Crystal record: Sr3CaSb8 (Cm)

This crystal was modelled from SrSb2 (P21/m) by replacing 25% of the Sr by Ca in an ordered pattern.

Method
PBEsol: plane-wave DFT, gave the structure
PET-OMat-S: machine-learned potential, relaxed for itself
r2SCAN: meta-GGA DFT, relaxed for itself
HSE06: hybrid DFT, relaxed for itself

Computing times, on virtual CPUs of a shared AMD EPYC server
Method | k-points | One run
PBEsol | 5×5×4 | 1.9 min on 1 CPU
r2SCAN | 5×5×4 | 53 s on 2 CPUs
HSE06 | 5×5×4 | 87 s on 8 CPUs
PET-OMat-S | n/a | under 1 s on 1 CPU
One run is the wall time to compute the 12-atom cell from scratch, at fixed geometry with those k-points, plus any analysis of its bands, orbitals and charges, which differs between methods.

Structure
The crystal is monoclinic, Cm (No. 8), with a = 9.543 Å, b = 8.629 Å, c = 9.057 Å, β = 107.5°. Its sites are Ca 2a (0.686, 0, 0.206); Sr 2a (0.185, 0, 0.205), 4b (0.064, 0.251, 0.792); Sb 2a (0.841, 0, 0.889), 2a (0.342, 0, 0.888), 4b (0.412, 0.249, 0.124), 2a (0.520, 0, 0.474), 2a (0.010, 0, 0.477), 4b (0.232, 0.249, 0.514).

Properties
Property | Method and value
Formation energy (eV/atom) | PBEsol gives −0.687, PET-OMat-S gives −0.645, r2SCAN gives −0.782, HSE06 gives −0.736
Volume per atom (Å³) | PBEsol gives 29.63, PET-OMat-S gives 31.76, r2SCAN gives 31.86, HSE06 gives 31.49
Bulk modulus (GPa) | PBEsol gives 37, PET-OMat-S gives 31, r2SCAN gives 35
Shear modulus (GPa) | PBEsol gives 20, PET-OMat-S gives 18, r2SCAN gives 20
Debye temperature from elasticity (K) | PBEsol gives 198, PET-OMat-S gives 189, r2SCAN gives 199

It has no band gap in PBEsol.

Stability
At 0 K, PBEsol finds no imaginary vibration at the zone centre. Its PBEsol energy of mixing from SrSb2 and CaSb2 in the P21/m structure is +5 meV/atom.